Relaxed structures: SnSiGe2

In SnSiGe2, every Sn atom was replaced by Zr, Ta or Pb. Each began in the structure of SnSiGe2, and the atoms and the lattice relaxed within its symmetry.

ZrSiGe2 (P3m1), unstable to distortion according to a learned potential, relaxed in PBE (GPAW):
{"group": "P3m1", "cell": {"a": 4.025, "c": 21.482}, "sites": [["Ge", "1a", 0, 0, 0.0973], ["Ge", "1a", 0, 0, 0.6461], ["Ge", "1b", "1/3", "2/3", 0.2804], ["Ge", "1b", "1/3", "2/3", 0.7981], ["Ge", "1c", "2/3", "1/3", 0.4624], ["Ge", "1c", "2/3", "1/3", 0.9483], ["Si", "1a", 0, 0, 0.9848], ["Si", "1b", "1/3", "2/3", 0.6846], ["Si", "1c", "2/3", "1/3", 0.8349], ["Zr", "1a", 0, 0, 0.518], ["Zr", "1b", "1/3", "2/3", 0.1568], ["Zr", "1c", "2/3", "1/3", 0.3382]]}

TaSiGe2 (P3m1), unstable to distortion according to a learned potential, relaxed in PBE (GPAW):
{"group": "P3m1", "cell": {"a": 3.912, "c": 21.096}, "sites": [["Ge", "1a", 0, 0, 0.104], ["Ge", "1a", 0, 0, 0.6383], ["Ge", "1b", "1/3", "2/3", 0.2822], ["Ge", "1b", "1/3", "2/3", 0.7958], ["Ge", "1c", "2/3", "1/3", 0.4602], ["Ge", "1c", "2/3", "1/3", 0.9504], ["Si", "1a", 0, 0, 0.989], ["Si", "1b", "1/3", "2/3", 0.6802], ["Si", "1c", "2/3", "1/3", 0.8351], ["Ta", "1a", 0, 0, 0.5138], ["Ta", "1b", "1/3", "2/3", 0.1623], ["Ta", "1c", "2/3", "1/3", 0.3387]]}

PbSiGe2 (P3m1), relaxed in PBE (GPAW):
{"group": "P3m1", "cell": {"a": 4.225, "c": 21.151}, "sites": [["Ge", "1a", 0, 0, 0.099], ["Ge", "1a", 0, 0, 0.6494], ["Ge", "1b", "1/3", "2/3", 0.2816], ["Ge", "1b", "1/3", "2/3", 0.7992], ["Ge", "1c", "2/3", "1/3", 0.4647], ["Ge", "1c", "2/3", "1/3", 0.9497], ["Pb", "1a", 0, 0, 0.5178], ["Pb", "1b", "1/3", "2/3", 0.1518], ["Pb", "1c", "2/3", "1/3", 0.3349], ["Si", "1a", 0, 0, 0.9844], ["Si", "1b", "1/3", "2/3", 0.6835], ["Si", "1c", "2/3", "1/3", 0.834]]}

PbSiGe2 (P3m1), held on the lattice of SnSiGe2, relaxed in PBE (GPAW):
{"group": "P3m1", "cell": {"a": 4.177, "c": 20.526}, "sites": [["Ge", "1a", 0, 0, 0.0997], ["Ge", "1a", 0, 0, 0.6499], ["Ge", "1b", "1/3", "2/3", 0.2821], ["Ge", "1b", "1/3", "2/3", 0.7996], ["Ge", "1c", "2/3", "1/3", 0.4653], ["Ge", "1c", "2/3", "1/3", 0.9502], ["Pb", "1a", 0, 0, 0.5177], ["Pb", "1b", "1/3", "2/3", 0.1518], ["Pb", "1c", "2/3", "1/3", 0.3349], ["Si", "1a", 0, 0, 0.9836], ["Si", "1b", "1/3", "2/3", 0.6824], ["Si", "1c", "2/3", "1/3", 0.8329]]}
